Computed properties of MnGa2O4 (P-3m1)

This crystal was derived from CrGa2S4 (P-3m1) by replacing S by O, then replacing Cr by Mn.

How was it computed?
The geometry is from rVV10 (our DFT code, 420 eV cutoff) under symmetry constraints. Single-point runs followed with the hybrid HSE06 (our DFT code).

Computing times, on virtual CPUs of a shared AMD EPYC server
Method | k-points | One run
rVV10 (our DFT code) | 13×13×4 | 47 s on 1 CPU
r2SCAN+rVV10 (our DFT code) | 13×13×4 | 37 s on 1 CPU
TASK (VASP) | 13×13×4 | not given
HSE06 (our DFT code) | 11×11×3 | 51 s on 6 CPUs
PBEsol+DMFT (w2dynamics) | 18×18×6 | not given
One run is the wall time to compute the 7-atom cell from scratch, at fixed geometry with those k-points, plus any analysis of its bands, orbitals and charges, which differs between methods. DMFT's k-points and times are for primitive cells, which can have fewer atoms, and one run covers its bands and all the iterations of its loop.

The formation energy's elemental references include antiferromagnetic fcc Mn. HSE06 tends to make a metal's bands too wide and its moments too large, so a GGA is often nearer to measurement. The density of states is a broadened average over interpolated bands, and can be 20% or more from the value at the Fermi level itself. Bulk MnGa2O4 was computed with parallel spins. At its relaxed geometry under rVV10, the lower of two antiparallel starts ends about 20 meV per magnetic atom lower, so the moment, gap and stability given are not the ground state's. The geometry comes from the rVV10 functional, which tends to make lattice constants too large, by up to about 3%.

Where are the atoms?
The crystal is trigonal (P-3m1). Its primitive cell in extended XYZ format, in Å:
7
Lattice="-1.6095 2.7878 0 -1.6095 -2.7878 0 0 0 9.329" pbc="T T T"
O -1.61 -0.929 1.092
O -1.61 0.929 8.237
O -1.61 -0.929 5.813
O -1.61 0.929 3.516
Mn 0 0 0
Ga -1.61 -0.929 2.954
Ga -1.61 0.929 6.375

What is known of its stability?
At 0 K, rVV10 finds it unstable in this magnetic order.

What does the calculation predict?
Method | Formation energy (eV/atom) | Spin moment per atom (μB) | Volume per atom (Å³) | Density of states at E_F (states/eV per atom)
rVV10 | −1.771 | 0.68 | 11.96 | 0.28
HSE06 | n/a | 0.71 | n/a | 0.12

It has no band gap in rVV10, and the states at the Fermi level are mainly Mn d and O p. It has none in HSE06 either. The hybrid HSE06 in the program VASP has no result, as it failed a test of convergence. Dynamical mean-field theory (PBEsol+DMFT in w2dynamics; U = 6.8 eV and J = 0.76 eV on Mn d; a static U of 8 eV on O p) describes the paramagnet at 600 K. Such results depend on U and J, and a gap is typically 0.6 eV off. The paramagnet is an insulator, whose states are 61% Mn d just below the gap and 0% just above. It has a gap of about 0.7 eV and unscreened d moments of up to 4.8 μB.

What has been measured?
A sample of this composition has been made, with a cell that fits Fd-3m (Casado et al., 1982).